Relaxed structures: ScInGaAlAs4

Hydrostatic pressure was applied to ScInGaAlAs4. The atoms and the lattice relaxed at each pressure.

ScInGaAlAs4 (Pm), at 0.5 GPa, relaxed in r2SCAN (VASP):
{"group": "Pm", "cell": {"a": 7.274, "b": 4.126, "c": 7.278, "beta": 111.51}, "sites": [["Al", "1b", 0.2493, 0.5, 0.7503], ["As", "1a", 0.1422, 0, 0.8699], ["As", "1a", 0.6299, 0, 0.3585], ["As", "1b", 0.1144, 0.5, 0.3879], ["As", "1b", 0.6161, 0.5, 0.8826], ["Ga", "1b", 0.7503, 0.5, 0.2491], ["In", "1a", 0.7529, 0, 0.7479], ["Sc", "1a", 0.245, 0, 0.2536]]}

ScInGaAlAs4 (Pm), at 0.5 GPa, relaxed in PBEsol (VASP):
{"group": "Pm", "cell": {"a": 7.257, "b": 4.112, "c": 7.265, "beta": 111.83}, "sites": [["Al", "1b", 0.2493, 0.5, 0.7502], ["As", "1a", 0.1272, 0, 0.8561], ["As", "1a", 0.6435, 0, 0.3719], ["As", "1b", 0.1183, 0.5, 0.3828], ["As", "1b", 0.6132, 0.5, 0.8867], ["Ga", "1b", 0.7516, 0.5, 0.2508], ["In", "1a", 0.2527, 0, 0.2462], ["Sc", "1a", 0.7442, 0, 0.7552]]}

ScInGaAlAs4 (Pm), at 1 GPa, relaxed in r2SCAN (VASP):
{"group": "Pm", "cell": {"a": 7.258, "b": 4.115, "c": 7.262, "beta": 111.57}, "sites": [["Al", "1b", 0.2494, 0.5, 0.7504], ["As", "1a", 0.1424, 0, 0.87], ["As", "1a", 0.6298, 0, 0.3583], ["As", "1b", 0.1142, 0.5, 0.3881], ["As", "1b", 0.6161, 0.5, 0.8825], ["Ga", "1b", 0.7501, 0.5, 0.2489], ["In", "1a", 0.753, 0, 0.7478], ["Sc", "1a", 0.245, 0, 0.2538]]}

ScInGaAlAs4 (Pm), at 1 GPa, relaxed in PBEsol (VASP):
{"group": "Pm", "cell": {"a": 7.241, "b": 4.101, "c": 7.25, "beta": 111.9}, "sites": [["Al", "1b", 0.2492, 0.5, 0.7501], ["As", "1a", 0.1269, 0, 0.8558], ["As", "1a", 0.6438, 0, 0.3721], ["As", "1b", 0.1185, 0.5, 0.3828], ["As", "1b", 0.6131, 0.5, 0.887], ["Ga", "1b", 0.7518, 0.5, 0.2509], ["In", "1a", 0.2528, 0, 0.246], ["Sc", "1a", 0.7439, 0, 0.7553]]}

ScInGaAlAs4 (Pm), at 2 GPa, relaxed in r2SCAN (VASP):
{"group": "Pm", "cell": {"a": 7.228, "b": 4.094, "c": 7.231, "beta": 111.68}, "sites": [["Al", "1b", 0.2496, 0.5, 0.7504], ["As", "1a", 0.143, 0, 0.8702], ["As", "1a", 0.6297, 0, 0.3581], ["As", "1b", 0.1136, 0.5, 0.388], ["As", "1b", 0.6162, 0.5, 0.8824], ["Ga", "1b", 0.7496, 0.5, 0.2487], ["In", "1a", 0.7534, 0, 0.7479], ["Sc", "1a", 0.2448, 0, 0.2541]]}

ScInGaAlAs4 (Pm), at 2 GPa, relaxed in PBEsol (VASP):
{"group": "Pm", "cell": {"a": 7.209, "b": 4.079, "c": 7.223, "beta": 112.06}, "sites": [["Al", "1b", 0.2488, 0.5, 0.7499], ["As", "1a", 0.1264, 0, 0.8552], ["As", "1a", 0.6445, 0, 0.3723], ["As", "1b", 0.119, 0.5, 0.3827], ["As", "1b", 0.6129, 0.5, 0.8876], ["Ga", "1b", 0.7523, 0.5, 0.2513], ["In", "1a", 0.253, 0, 0.2456], ["Sc", "1a", 0.7431, 0, 0.7553]]}
